Relaxed structures: Ti3Sn

In Ti3Sn, a fraction x of the Ti atoms was replaced by Zr. Every composition used one cell of 8 atoms with 6 of these sites, and the atoms and the lattice relaxed.

Ti3Sn (Pm-3m), relaxed in optB88-vdW (VASP):
{"group": "Pm-3m", "cell": {"a": 4.15}, "sites": [["Sn", "1a", 0, 0, 0], ["Ti", "3c", 0, 0.5, 0.5]]}

ZrTi5Sn2 (I4/mmm), relaxed in PBEsol (our DFT code):
{"group": "I4/mmm", "cell": {"a": 6.05, "c": 7.885}, "sites": [["Sn", "4c", 0, 0.5, 0], ["Ti", "2b", 0, 0, 0.5], ["Ti", "8f", 0.25, 0.25, 0.25], ["Zr", "2a", 0, 0, 0]]}

ZrTi5Sn2 (I4/mmm), relaxed in OFR2 (VASP):
{"group": "I4/mmm", "cell": {"a": 6.015, "c": 8.097}, "sites": [["Sn", "4c", 0, 0.5, 0], ["Ti", "2b", 0, 0, 0.5], ["Ti", "8f", 0.25, 0.25, 0.25], ["Zr", "2a", 0, 0, 0]]}

ZrTi5Sn2 (I4/mmm), relaxed in HSE06 (our DFT code):
{"group": "I4/mmm", "cell": {"a": 5.99, "c": 8.286}, "sites": [["Sn", "4c", 0, 0.5, 0], ["Ti", "2b", 0, 0, 0.5], ["Ti", "8f", 0.25, 0.25, 0.25], ["Zr", "2a", 0, 0, 0]]}

ZrTi5Sn2 (I4/mmm), relaxed in HISS (our DFT code):
{"group": "I4/mmm", "cell": {"a": 5.97, "c": 8.332}, "sites": [["Sn", "4c", 0, 0.5, 0], ["Ti", "2b", 0, 0, 0.5], ["Ti", "8f", 0.25, 0.25, 0.25], ["Zr", "2a", 0, 0, 0]]}

Zr2TiSn (P4/mmm), relaxed in optB88-vdW (VASP):
{"group": "P4/mmm", "cell": {"a": 4.292, "c": 4.504}, "sites": [["Sn", "1a", 0, 0, 0], ["Ti", "1c", 0.5, 0.5, 0], ["Zr", "2e", 0, 0.5, 0.5]]}

Zr2TiSn (P4/mmm), relaxed in OFR2 (VASP):
{"group": "P4/mmm", "cell": {"a": 4.282, "c": 4.449}, "sites": [["Sn", "1a", 0, 0, 0], ["Ti", "1c", 0.5, 0.5, 0], ["Zr", "2e", 0, 0.5, 0.5]]}

Zr2TiSn (P4/mmm), relaxed in HSE06 (our DFT code):
{"group": "P4/mmm", "cell": {"a": 4.35, "c": 4.39}, "sites": [["Sn", "1a", 0, 0, 0], ["Ti", "1c", 0.5, 0.5, 0], ["Zr", "2e", 0, 0.5, 0.5]]}

Zr2TiSn (P4/mmm), relaxed in HISS (our DFT code):
{"group": "P4/mmm", "cell": {"a": 4.39, "c": 4.336}, "sites": [["Sn", "1a", 0, 0, 0], ["Ti", "1c", 0.5, 0.5, 0], ["Zr", "2e", 0, 0.5, 0.5]]}

Zr2TiSn (P4/mmm), relaxed in LDA (CP2K):
{"group": "P4/mmm", "cell": {"a": 4.14, "c": 4.545}, "sites": [["Sn", "1a", 0, 0, 0], ["Ti", "1c", 0.5, 0.5, 0], ["Zr", "2e", 0, 0.5, 0.5]]}

Zr5TiSn2 (I4/mmm), relaxed in PBEsol (our DFT code):
{"group": "I4/mmm", "cell": {"a": 6.128, "c": 8.875}, "sites": [["Sn", "4c", 0, 0.5, 0], ["Ti", "2b", 0, 0, 0.5], ["Zr", "2a", 0, 0, 0], ["Zr", "8f", 0.25, 0.25, 0.25]]}

Zr5TiSn2 (I4/mmm), relaxed in OFR2 (VASP):
{"group": "I4/mmm", "cell": {"a": 6.188, "c": 8.829}, "sites": [["Sn", "4c", 0, 0.5, 0], ["Ti", "2b", 0, 0, 0.5], ["Zr", "2a", 0, 0, 0], ["Zr", "8f", 0.25, 0.25, 0.25]]}

Zr5TiSn2 (I4/mmm), relaxed in HSE06 (our DFT code):
{"group": "I4/mmm", "cell": {"a": 6.24, "c": 8.83}, "sites": [["Sn", "4c", 0, 0.5, 0], ["Ti", "2b", 0, 0, 0.5], ["Zr", "2a", 0, 0, 0], ["Zr", "8f", 0.25, 0.25, 0.25]]}

Zr5TiSn2 (I4/mmm), relaxed in HISS (our DFT code):
{"group": "I4/mmm", "cell": {"a": 6.269, "c": 8.782}, "sites": [["Sn", "4c", 0, 0.5, 0], ["Ti", "2a", 0, 0, 0], ["Zr", "2b", 0, 0, 0.5], ["Zr", "8f", 0.25, 0.25, 0.25]]}

Zr3Sn (Pm-3m), relaxed in optB88-vdW (VASP):
{"group": "Pm-3m", "cell": {"a": 4.461}, "sites": [["Sn", "1a", 0, 0, 0], ["Zr", "3c", 0, 0.5, 0.5]]}

Zr3Sn (Pm-3m), relaxed in OFR2 (VASP):
{"group": "Pm-3m", "cell": {"a": 4.434}, "sites": [["Sn", "1a", 0, 0, 0], ["Zr", "3c", 0, 0.5, 0.5]]}

Zr3Sn (Pm-3m), relaxed in LDA (CP2K):
{"group": "Pm-3m", "cell": {"a": 4.375}, "sites": [["Sn", "1a", 0, 0, 0], ["Zr", "3c", 0, 0.5, 0.5]]}
